Relaxed structures: HfTiO4

Films of HfTiO4 with (010) faces were cut to different thicknesses. Each has the bulk's composition, and bare surfaces. Indices refer to the conventional cell of the ordered crystal (P21/m). The in-plane lattice was held at the bulk's, and all atoms relaxed.

The (010) surface of HfTiO4 (P21/m), 7.7 Å film, relaxed in PBEsol (Quantum ESPRESSO):
24
Lattice="9.2805 -0.0031 0 -0.154 6.1875 0 0 0 18.7726" pbc="T T F"
O 7.081 1.57 6.288
O 6.965 4.53 6.284
O 4.172 0.005 6.357
O 0.424 3.102 6.483
Hf 5.929 6.137 6.668
Ti 7.938 3.084 6.787
Hf 3.344 0.03 8.169
O 2.185 1.618 8.186
Ti 1.122 3.084 8.219
O 2.117 4.589 8.199
O 5.384 6.139 8.549
O 8.332 3.088 8.566
O 3.742 0.045 10.224
O 0.794 3.097 10.207
O 7.009 1.595 10.573
Ti 8.005 3.1 10.554
O 6.941 4.566 10.586
Hf 5.783 6.154 10.604
Ti 1.189 3.1 11.985
Hf 3.198 0.047 12.105
O 8.702 3.082 12.289
O 4.954 6.179 12.416
O 2.162 1.654 12.488
O 2.046 4.614 12.485
